Relaxed structures: GeSe2

In GeSe2, every Se atom was replaced by O or S. Each began in the structure of GeSe2, and the atoms and the lattice relaxed within its symmetry.

GeSe2 (I-42d), relaxed in LDA (Quantum ESPRESSO) (doubtful: it relaxed to a cell whose proportions differ from the given one's by over 8%):
{"group": "I-42d", "cell": {"a": 5.516, "c": 9.886}, "sites": [["Ge", "4a", 0, 0, 0], ["Se", "8d", 0.2338, 0.75, 0.625]]}

GeSe2 (I-42d), relaxed in rSCAN (GPAW):
{"group": "I-42d", "cell": {"a": 5.924, "c": 9.539}, "sites": [["Ge", "4a", 0, 0, 0], ["Se", "8d", 0.2387, 0.75, 0.125]]}

GeO2 (I-42d), relaxed in PBE (CP2K):
{"group": "I-42d", "cell": {"a": 5.148, "c": 7.594}, "sites": [["Ge", "4a", 0, 0, 0], ["O", "8d", 0.1459, 0.75, 0.125]]}

GeS2 (I-42d), held on the lattice of GeSe2, relaxed in LDA (Quantum ESPRESSO) (doubtful: it relaxed to a cell whose proportions differ from the given one's by over 8%):
{"group": "I-42d", "cell": {"a": 5.514, "c": 9.89}, "sites": [["Ge", "4a", 0, 0, 0], ["S", "8d", 0.2301, 0.75, 0.125]]}
